Crystal record: Ba2Mg2Al5Ga (C222)

This crystal was modelled from BaMgGa3 (I-4m2) by replacing 83.3% of the Ga by Al in an ordered pattern.

Structure relaxed by r2SCAN in a DFT program. Relaxed separately: the hybrid HSE06, PBEsol and the machine-learned potential MACE-MPA-0.

Computing times, on virtual CPUs of a shared AMD EPYC server
Method | k-points | One run
r2SCAN | 6×6×6 | 94 s on 1 CPU
PBEsol | 6×6×6 | 60 s on 1 CPU
r2SCAN+D3(BJ)-ATM | 6×6×6 | 52 s on 1 CPU
HSE06 | 6×6×6 | 65 s on 6 CPUs
MACE-MPA-0 | n/a | under 1 s on 1 CPU
One run is the wall time to compute the 10-atom cell from scratch, at fixed geometry with those k-points, plus any analysis of its bands, orbitals and charges, which differs between methods.

HSE06 tends to make a metal's bands too wide and its moments too large, so a GGA is often nearer to measurement. The density of states is a broadened average over interpolated bands, and can be 20% or more from the value at the Fermi level itself.

The crystal is orthorhombic (C222). Its primitive cell in extended XYZ format, in Å:
10
Lattice="-4.6215 4.6215 0 -4.6221 -4.6221 0 2.311 2.311 5.8499" pbc="T T T"
Mg -2.311 4.622 2.925
Mg -2.311 0 2.925
Al -4.622 2.311 2.925
Al -0.001 0.01 4.507
Al -4.621 -0.011 4.507
Al -2.3 2.31 1.343
Al -2.321 -2.31 1.343
Ga 0 2.311 2.925
Ba -0.004 0.004 0
Ba -4.618 -0.004 0

Property | r2SCAN | HSE06 | PBEsol | MACE-MPA-0
Formation energy (eV/atom) | −0.250 | −0.251 | −0.222 | −0.204
Volume per atom (Å³) | 24.99 | 24.88 | 24.22 | 25.16
Bulk modulus (GPa) | n/a | n/a | 48 | 40
Density of states within 0.4 eV of E_F (states/eV per atom) | 0.35 | 0.30 | 0.38 | n/a
Shear modulus (GPa) | n/a | n/a | 33 | 25
Debye temperature from elasticity (K) | n/a | n/a | 343 | 302

It has no band gap in r2SCAN, and the states at the Fermi level are mainly Al p. It has none in HSE06 either.

At 0 K, r2SCAN finds no imaginary vibration at the zone centre. Its r2SCAN energy of mixing from BaMgGa3 and BaMgAl3 in the I-4m2 structure is +17 meV/atom.